Au4PdIn2Sn (Pmm2)

This crystal was built from Au4CuIn2Sn (Pmm2; itself made from Au4In3Sn by substitution) by replacing Cu by Pd.

Method
PBEsol: plane-wave DFT (GPAW), gave the structure
PET-OMat-S: machine-learned potential, relaxed for itself

Computing times, on virtual CPUs of a shared server
Method | k-points | One run
PBEsol (GPAW) | 10×8×3 | 89 s on 8 CPUs
PET-OMat-S | n/a | under 1 s on 1 CPU
One run is the wall time to compute the 8-atom cell from scratch, at fixed geometry with those k-points, plus any analysis of its bands, orbitals and charges, which differs between methods.

A machine-learned potential finds that this structure, once disturbed, distorts and gains at least 64 meV per atom. The density of states is a broadened average over interpolated bands, and can be 20% or more from the value at the Fermi level itself. A review of the runs doubts the density of states, as the k-mesh, or the interpolation on it, may be too coarse.

Structure
The crystal is orthorhombic (Pmm2). Its primitive cell in extended XYZ format, in Å:
8
Lattice="3.4228 0 0 0 4.3132 0 0 0 10.5737" pbc="T T T"
Pd 0 2.157 9.045
In 0 0 1.463
In 1.711 0 7.005
Sn 1.711 2.157 3.658
Au 1.711 2.157 0.847
Au 0 2.157 6.29
Au 0 0 4.355
Au 1.711 0 9.632

Properties
Formation energy (eV/atom): PBEsol gives −0.156, PET-OMat-S gives −0.157
Volume per atom (Å³): PBEsol gives 19.51, PET-OMat-S gives 20.78
Density of states at E_F (states/eV per atom): PBEsol gives 0.32

It has no band gap in PBEsol.

Stability
At 0 K, PET-OMat-S finds a vibration that is very soft or unstable.